Relaxed structures: KCrF3

In KCrF3, every K atom was replaced by Ag or Tl. Each began in the structure of KCrF3, and the atoms and the lattice relaxed within its symmetry.

AgCrF3 (I4/mcm), spin-polarized, unstable to distortion according to a learned potential, relaxed in PBEsol (Quantum ESPRESSO):
{"group": "I4/mcm", "cell": {"a": 5.602, "c": 8.124}, "sites": [["Ag", "4b", 0, 0.5, 0.25], ["Cr", "4c", 0, 0, 0], ["F", "4a", 0, 0, 0.25], ["F", "8h", 0.1972, 0.3028, 0.5]]}

TlCrF3 (Pm-3m), spin-polarized, unstable to distortion according to a learned potential, relaxed in PBEsol (Quantum ESPRESSO):
{"group": "Pm-3m", "cell": {"a": 4.163}, "sites": [["Cr", "1a", 0, 0, 0], ["F", "3d", 0, 0, 0.5], ["Tl", "1b", 0.5, 0.5, 0.5]]}

TlCrF3 (P4/mmm), held on the lattice of KCrF3, spin-polarized, relaxed in PBEsol (Quantum ESPRESSO):
{"group": "P4/mmm", "cell": {"a": 4.123, "c": 4.121}, "sites": [["Cr", "1a", 0, 0, 0], ["F", "1b", 0, 0, 0.5], ["F", "2f", 0, 0.5, 0], ["Tl", "1d", 0.5, 0.5, 0.5]]}
